Ga4TeSeS2 (Pm)

Ga4TeSeS2 was modelled from In4TeSeS2 (Pm; itself made from InS by substitution) by replacing In by Ga.

How was it computed?
Quantum ESPRESSO relaxed the cell in PBEsol, with PseudoDojo 0.4.1 norm-conserving PBEsol pseudopotentials, cutoffs of 80 Ry for the orbitals and 320 Ry for the density, and Gaussian smearing of 0.02 eV. That geometry also served for G0W0@PBE (VASP). A copy was also relaxed with the machine-learned potential PET-OMat-S.

Computing times, on virtual CPUs of a shared server
Method | k-points | One run
PBEsol (Quantum ESPRESSO) | 6×7×3 | not given
rSCAN (GPAW) | 6×7×3 | 3.6 min on 2 CPUs
HSE06@PBE (GPAW) | 4×4×2 | 1.9 min on 2 CPUs
G0W0@PBE (VASP) | 3×3×1 | not given
PET-OMat-S | n/a | under 1 s on 1 CPU
One run is the wall time to compute the 8-atom cell from scratch, at fixed geometry with those k-points, plus any analysis of its bands, orbitals and charges, which differs between methods.

An atom moved by 1.0 Å as the cell relaxed, so its bonds may not be those that it was built with. The cell's proportions changed by 50% as it relaxed. The G0W0@PBE k-mesh misses a band edge, which was reached by a step of 0.36 eV along the PBEsol bands. Spin-orbit coupling is left out of the properties listed below, though the crystal holds Te. The formation energy's elemental references include the S8 molecule.

Where are the atoms?
The crystal is monoclinic (Pm). Its primitive cell in extended XYZ format, in Å:
8
Lattice="0 5.8144 -0.0077 3.8198 0 0 0 0.1558 -9.2224" pbc="T T T"
S 1.91 4.179 -7.584
S 0 4.812 -3.187
Se 0 1.163 -6.153
Ga 1.91 2.651 -5.84
Ga 1.91 3.445 -3.523
Ga 0 5.437 -8.1
Ga 0 0.211 -1.216
Te 1.91 1.984 -1.317

What is known of its stability?
At 0 K, local-orbital LDA in the program CP2K finds no imaginary vibration at the zone centre.

What does the calculation predict?
Property | PBEsol | G0W0@PBE | PET-OMat-S
Band gap (eV) | 1.15 | 2.08 | n/a
Formation energy (eV/atom) | −0.442 | n/a | −0.462
Volume per atom (Å³) | 25.60 | n/a | 27.07
Bulk modulus (GPa) | n/a | n/a | 31

In PBEsol the gap is indirect; the valence edge is mainly S p and Te p; the conduction edge is mainly Ga s and Ga p.